Relaxed structures: Sc2ZnSb4

Biaxial strain was applied to Sc2ZnSb4 in the (001) plane. Positive strain is tensile. Indices refer to the conventional cell of the ordered crystal (P-4m2). The atoms and the rest of the lattice relaxed, so that the only stress is the imposed one.

Sc2ZnSb4 (P-4m2), relaxed in vdW-DF2 (VASP):
{"group": "P-4m2", "cell": {"a": 4.307, "c": 10.334}, "sites": [["Sb", "1c", 0.5, 0.5, 0.5], ["Sb", "1d", 0, 0, 0.5], ["Sb", "2g", 0, 0.5, 0.8296], ["Sc", "2g", 0, 0.5, 0.2653], ["Zn", "1a", 0, 0, 0]]}

Sc2ZnSb4 (P-4m2), -1.6% biaxial strain in the (001) plane, relaxed in r2SCAN (VASP):
{"group": "P-4m2", "cell": {"a": 4.109, "c": 9.987}, "sites": [["Sb", "1c", 0.5, 0.5, 0.5], ["Sb", "1d", 0, 0, 0.5], ["Sb", "2g", 0, 0.5, 0.8333], ["Sc", "2g", 0, 0.5, 0.2625], ["Zn", "1a", 0, 0, 0]]}

Sc2ZnSb4 (P-4m2), -1.6% biaxial strain in the (001) plane, relaxed in PBEsol (VASP):
{"group": "P-4m2", "cell": {"a": 4.117, "c": 9.549}, "sites": [["Sb", "1c", 0.5, 0.5, 0.5], ["Sb", "1d", 0, 0, 0.5], ["Sb", "2g", 0, 0.5, 0.8305], ["Sc", "2g", 0, 0.5, 0.2582], ["Zn", "1a", 0, 0, 0]]}

Sc2ZnSb4 (P-4m2), -1.6% biaxial strain in the (001) plane, relaxed in vdW-DF2 (VASP):
{"group": "P-4m2", "cell": {"a": 4.238, "c": 10.558}, "sites": [["Sb", "1c", 0.5, 0.5, 0.5], ["Sb", "1d", 0, 0, 0.5], ["Sb", "2g", 0, 0.5, 0.8291], ["Sc", "2g", 0, 0.5, 0.2679], ["Zn", "1a", 0, 0, 0]]}

Sc2ZnSb4 (P-4m2), -0.8% biaxial strain in the (001) plane, relaxed in r2SCAN (VASP):
{"group": "P-4m2", "cell": {"a": 4.143, "c": 9.875}, "sites": [["Sb", "1c", 0.5, 0.5, 0.5], ["Sb", "1d", 0, 0, 0.5], ["Sb", "2g", 0, 0.5, 0.8337], ["Sc", "2g", 0, 0.5, 0.2609], ["Zn", "1a", 0, 0, 0]]}

Sc2ZnSb4 (P-4m2), -0.8% biaxial strain in the (001) plane, relaxed in PBEsol (VASP):
{"group": "P-4m2", "cell": {"a": 4.151, "c": 9.44}, "sites": [["Sb", "1c", 0.5, 0.5, 0.5], ["Sb", "1d", 0, 0, 0.5], ["Sb", "2g", 0, 0.5, 0.8307], ["Sc", "2g", 0, 0.5, 0.2568], ["Zn", "1a", 0, 0, 0]]}

Sc2ZnSb4 (P-4m2), -0.8% biaxial strain in the (001) plane, relaxed in vdW-DF2 (VASP):
{"group": "P-4m2", "cell": {"a": 4.273, "c": 10.445}, "sites": [["Sb", "1c", 0.5, 0.5, 0.5], ["Sb", "1d", 0, 0, 0.5], ["Sb", "2g", 0, 0.5, 0.8293], ["Sc", "2g", 0, 0.5, 0.2666], ["Zn", "1a", 0, 0, 0]]}

Sc2ZnSb4 (P-4m2), +0.8% biaxial strain in the (001) plane, relaxed in r2SCAN (VASP):
{"group": "P-4m2", "cell": {"a": 4.21, "c": 9.662}, "sites": [["Sb", "1c", 0.5, 0.5, 0.5], ["Sb", "1d", 0, 0, 0.5], ["Sb", "2g", 0, 0.5, 0.8346], ["Sc", "2g", 0, 0.5, 0.2582], ["Zn", "1a", 0, 0, 0]]}

Sc2ZnSb4 (P-4m2), +0.8% biaxial strain in the (001) plane, relaxed in PBEsol (VASP):
{"group": "P-4m2", "cell": {"a": 4.218, "c": 9.235}, "sites": [["Sb", "1c", 0.5, 0.5, 0.5], ["Sb", "1d", 0, 0, 0.5], ["Sb", "2g", 0, 0.5, 0.8308], ["Sc", "2g", 0, 0.5, 0.2546], ["Zn", "1a", 0, 0, 0]]}

Sc2ZnSb4 (P-4m2), +0.8% biaxial strain in the (001) plane, relaxed in vdW-DF2 (VASP):
{"group": "P-4m2", "cell": {"a": 4.342, "c": 10.209}, "sites": [["Sb", "1c", 0.5, 0.5, 0.5], ["Sb", "1d", 0, 0, 0.5], ["Sb", "2g", 0, 0.5, 0.8299], ["Sc", "2g", 0, 0.5, 0.2642], ["Zn", "1a", 0, 0, 0]]}

Sc2ZnSb4 (P-4m2), +1.6% biaxial strain in the (001) plane, relaxed in r2SCAN (VASP):
{"group": "P-4m2", "cell": {"a": 4.243, "c": 9.546}, "sites": [["Sb", "1c", 0.5, 0.5, 0.5], ["Sb", "1d", 0, 0, 0.5], ["Sb", "2g", 0, 0.5, 0.8349], ["Sc", "2g", 0, 0.5, 0.2571], ["Zn", "1a", 0, 0, 0]]}

Sc2ZnSb4 (P-4m2), +1.6% biaxial strain in the (001) plane, relaxed in PBEsol (VASP):
{"group": "P-4m2", "cell": {"a": 4.251, "c": 9.133}, "sites": [["Sb", "1c", 0.5, 0.5, 0.5], ["Sb", "1d", 0, 0, 0.5], ["Sb", "2g", 0, 0.5, 0.8313], ["Sc", "2g", 0, 0.5, 0.2532], ["Zn", "1a", 0, 0, 0]]}

Sc2ZnSb4 (P-4m2), +1.6% biaxial strain in the (001) plane, relaxed in vdW-DF2 (VASP):
{"group": "P-4m2", "cell": {"a": 4.376, "c": 10.079}, "sites": [["Sb", "1c", 0.5, 0.5, 0.5], ["Sb", "1d", 0, 0, 0.5], ["Sb", "2g", 0, 0.5, 0.8302], ["Sc", "2g", 0, 0.5, 0.2632], ["Zn", "1a", 0, 0, 0]]}

Sc2ZnSb4 (P-4m2), +1.6% biaxial strain in the (001) plane, other dimensions held, relaxed in r2SCAN (VASP):
{"group": "P-4m2", "cell": {"a": 4.243, "c": 9.773}, "sites": [["Sb", "1c", 0.5, 0.5, 0.5], ["Sb", "1d", 0, 0, 0.5], ["Sb", "2g", 0, 0.5, 0.8349], ["Sc", "2g", 0, 0.5, 0.2594], ["Zn", "1a", 0, 0, 0]]}

Sc2ZnSb4 (P-4m2), +1.6% biaxial strain in the (001) plane, other dimensions held, relaxed in PBEsol (VASP):
{"group": "P-4m2", "cell": {"a": 4.251, "c": 9.338}, "sites": [["Sb", "1c", 0.5, 0.5, 0.5], ["Sb", "1d", 0, 0, 0.5], ["Sb", "2g", 0, 0.5, 0.8311], ["Sc", "2g", 0, 0.5, 0.2558], ["Zn", "1a", 0, 0, 0]]}

Sc2ZnSb4 (P-4m2), +1.6% biaxial strain in the (001) plane, other dimensions held, relaxed in vdW-DF2 (VASP):
{"group": "P-4m2", "cell": {"a": 4.376, "c": 10.338}, "sites": [["Sb", "1c", 0.5, 0.5, 0.5], ["Sb", "1d", 0, 0, 0.5], ["Sb", "2g", 0, 0.5, 0.8295], ["Sc", "2g", 0, 0.5, 0.2661], ["Zn", "1a", 0, 0, 0]]}
